Relaxed structures: TaVWN3

Hydrostatic pressure was applied to TaVWN3. The atoms and the lattice relaxed at each pressure.

TaVWN3 (Amm2), relaxed in PBEsol (Quantum ESPRESSO):
{"group": "Amm2", "cell": {"a": 2.79, "b": 2.843, "c": 14.707}, "sites": [["N", "2a", 0, 0, 0.2236], ["N", "2a", 0, 0, 0.5521], ["N", "2a", 0, 0, 0.8921], ["Ta", "2b", 0.5, 0, 0.6633], ["V", "2b", 0.5, 0, 0.9991], ["W", "2b", 0.5, 0, 0.3366]]}

TaVWN3 (Amm2), at 1.5 GPa, relaxed in r2SCAN (VASP):
{"group": "Amm2", "cell": {"a": 2.805, "b": 2.858, "c": 14.779}, "sites": [["N", "2a", 0, 0, 0.2234], ["N", "2a", 0, 0, 0.5525], ["N", "2a", 0, 0, 0.8916], ["Ta", "2b", 0.5, 0, 0.6633], ["V", "2b", 0.5, 0, 0.9992], ["W", "2b", 0.5, 0, 0.3366]]}

TaVWN3 (Amm2), at 1.5 GPa, relaxed in PBEsol (Quantum ESPRESSO):
{"group": "Amm2", "cell": {"a": 2.787, "b": 2.839, "c": 14.686}, "sites": [["N", "2a", 0, 0, 0.2236], ["N", "2a", 0, 0, 0.552], ["N", "2a", 0, 0, 0.8921], ["Ta", "2b", 0.5, 0, 0.6633], ["V", "2b", 0.5, 0, 0.9991], ["W", "2b", 0.5, 0, 0.3366]]}

TaVWN3 (Amm2), at 3 GPa, relaxed in r2SCAN (VASP):
{"group": "Amm2", "cell": {"a": 2.802, "b": 2.854, "c": 14.758}, "sites": [["N", "2a", 0, 0, 0.2234], ["N", "2a", 0, 0, 0.5524], ["N", "2a", 0, 0, 0.8917], ["Ta", "2b", 0.5, 0, 0.6633], ["V", "2b", 0.5, 0, 0.9992], ["W", "2b", 0.5, 0, 0.3367]]}

TaVWN3 (Amm2), at 3 GPa, relaxed in PBEsol (Quantum ESPRESSO):
{"group": "Amm2", "cell": {"a": 2.784, "b": 2.835, "c": 14.665}, "sites": [["N", "2a", 0, 0, 0.2236], ["N", "2a", 0, 0, 0.5519], ["N", "2a", 0, 0, 0.8922], ["Ta", "2b", 0.5, 0, 0.6633], ["V", "2b", 0.5, 0, 0.9991], ["W", "2b", 0.5, 0, 0.3366]]}

TaVWN3 (Amm2), at 6 GPa, relaxed in r2SCAN (VASP):
{"group": "Amm2", "cell": {"a": 2.795, "b": 2.846, "c": 14.716}, "sites": [["N", "2a", 0, 0, 0.2235], ["N", "2a", 0, 0, 0.5523], ["N", "2a", 0, 0, 0.8918], ["Ta", "2b", 0.5, 0, 0.6632], ["V", "2b", 0.5, 0, 0.9992], ["W", "2b", 0.5, 0, 0.3367]]}

TaVWN3 (Amm2), at 6 GPa, relaxed in PBEsol (Quantum ESPRESSO):
{"group": "Amm2", "cell": {"a": 2.778, "b": 2.827, "c": 14.624}, "sites": [["N", "2a", 0, 0, 0.2236], ["N", "2a", 0, 0, 0.5518], ["N", "2a", 0, 0, 0.8923], ["Ta", "2b", 0.5, 0, 0.6633], ["V", "2b", 0.5, 0, 0.999], ["W", "2b", 0.5, 0, 0.3367]]}
